Relaxed structures: Mg2Cd3ZnO6

In Mg2Cd3ZnO6, every Mg atom was replaced by Ca, Cu or Sn. Each began in the structure of Mg2Cd3ZnO6, and the atoms and the lattice relaxed within its symmetry.

Mg2Cd3ZnO6 (C2), relaxed in PBEsol (our DFT code):
{"group": "C2", "cell": {"a": 8.252, "b": 8.349, "c": 5.891, "beta": 91.25}, "sites": [["Cd", "2b", 0, 0.4991, 0.5], ["Cd", "4c", 0.1255, 0.1241, 0.2484], ["Mg", "4c", 0.1212, 0.8723, 0.7582], ["O", "2a", 0, 0.9757, 0], ["O", "2b", 0, 0.9768, 0.5], ["O", "4c", 0.1123, 0.6369, 0.7735], ["O", "4c", 0.1365, 0.3871, 0.2272], ["Zn", "2a", 0, 0.5075, 0]]}

Mg2Cd3ZnO6 (C2), relaxed in BLYP (SIESTA):
{"group": "C2", "cell": {"a": 8.426, "b": 8.538, "c": 6.028, "beta": 91.24}, "sites": [["Cd", "2b", 0, 0.5013, 0.5], ["Cd", "4c", 0.1256, 0.1238, 0.2483], ["Mg", "4c", 0.1209, 0.872, 0.7588], ["O", "2a", 0, 0.975, 0], ["O", "2b", 0, 0.9759, 0.5], ["O", "4c", 0.1122, 0.6378, 0.774], ["O", "4c", 0.137, 0.3868, 0.2287], ["Zn", "2a", 0, 0.5069, 0]]}

Ca2Cd3ZnO6 (C2), relaxed in r2SCAN (our DFT code):
{"group": "C2", "cell": {"a": 8.81, "b": 8.668, "c": 6.089, "beta": 90.66}, "sites": [["Ca", "4c", 0.1312, 0.1242, 0.2477], ["Cd", "2b", 0, 0.5012, 0.5], ["Cd", "4c", 0.1261, 0.8726, 0.7572], ["O", "2a", 0, 0.9998, 0], ["O", "2b", 0, 0.9975, 0.5], ["O", "4c", 0.1161, 0.6181, 0.7746], ["O", "4c", 0.1206, 0.3841, 0.2276], ["Zn", "2a", 0, 0.5034, 0]]}

Ca2Cd3ZnO6 (C2), relaxed in HSE06 (our DFT code):
{"group": "C2", "cell": {"a": 8.804, "b": 8.691, "c": 6.09, "beta": 90.51}, "sites": [["Ca", "4c", 0.1307, 0.1243, 0.247], ["Cd", "2b", 0, 0.501, 0.5], ["Cd", "4c", 0.1257, 0.8726, 0.7567], ["O", "2a", 0, 0.9994, 0], ["O", "2b", 0, 0.9974, 0.5], ["O", "4c", 0.1163, 0.6189, 0.7725], ["O", "4c", 0.1209, 0.3836, 0.2289], ["Zn", "2a", 0, 0.5035, 0]]}

Ca2Cd3ZnO6 (C2), relaxed in BLYP (SIESTA):
{"group": "C2", "cell": {"a": 8.971, "b": 8.787, "c": 6.215, "beta": 90.54}, "sites": [["Ca", "4c", 0.1319, 0.1235, 0.2473], ["Cd", "2b", 0, 0.4988, 0.5], ["Cd", "4c", 0.1256, 0.8737, 0.7563], ["O", "2a", 0, 0.0024, 0], ["O", "2b", 0, 0.0008, 0.5], ["O", "4c", 0.1171, 0.6175, 0.7724], ["O", "4c", 0.121, 0.3826, 0.2277], ["Zn", "2a", 0, 0.5034, 0]]}

Cd3Cu2ZnO6 (C2), spin-polarized, relaxed in HSE06 (our DFT code):
{"group": "C2", "cell": {"a": 8.379, "b": 8.291, "c": 5.775, "beta": 99.64}, "sites": [["Cd", "2b", 0, 0.4965, 0.5], ["Cd", "4c", 0.1299, 0.1211, 0.2607], ["Cu", "4c", 0.1256, 0.8725, 0.7724], ["O", "2a", 0, 0.9515, 0], ["O", "2b", 0, 0.0015, 0.5], ["O", "4c", 0.1226, 0.6377, 0.7998], ["O", "4c", 0.1407, 0.3861, 0.2548], ["Zn", "2a", 0, 0.5156, 0]]}

Cd3Cu2ZnO6 (C2), spin-polarized, relaxed in BLYP (SIESTA) (doubtful):
{"group": "C2", "cell": {"a": 8.45, "b": 8.555, "c": 5.971, "beta": 91.68}, "sites": [["Cd", "2b", 0, 0.4995, 0.5], ["Cd", "4c", 0.126, 0.1257, 0.2468], ["Cu", "4c", 0.1185, 0.8713, 0.7566], ["O", "2a", 0, 0.9711, 0], ["O", "2b", 0, 0.9799, 0.5], ["O", "4c", 0.1136, 0.6369, 0.7751], ["O", "4c", 0.1363, 0.3863, 0.2277], ["Zn", "2a", 0, 0.5092, 0]]}

Cd3Sn2ZnO6 (C2), unstable to distortion according to a learned potential, relaxed in r2SCAN (our DFT code):
{"group": "C2", "cell": {"a": 9.666, "b": 6.763, "c": 6.245, "beta": 99.05}, "sites": [["Cd", "2b", 0, 0.4453, 0.5], ["Cd", "4c", 0.1359, 0.9323, 0.7511], ["O", "2a", 0, 0.0289, 0], ["O", "2b", 0, 0.1092, 0.5], ["O", "4c", 0.1097, 0.6099, 0.7901], ["O", "4c", 0.1436, 0.3619, 0.2286], ["Sn", "4c", 0.1689, 0.059, 0.2669], ["Zn", "2a", 0, 0.4902, 0]]}

Cd3Sn2ZnO6 (C2), unstable to distortion according to a learned potential, relaxed in HSE06 (our DFT code):
{"group": "C2", "cell": {"a": 9.622, "b": 6.963, "c": 6.226, "beta": 99.85}, "sites": [["Cd", "2b", 0, 0.4391, 0.5], ["Cd", "4c", 0.131, 0.9236, 0.7484], ["O", "2a", 0, 0.0245, 0], ["O", "2b", 0, 0.1108, 0.5], ["O", "4c", 0.1062, 0.6116, 0.7857], ["O", "4c", 0.1452, 0.3606, 0.2258], ["Sn", "4c", 0.1691, 0.0692, 0.2685], ["Zn", "2a", 0, 0.4955, 0]]}
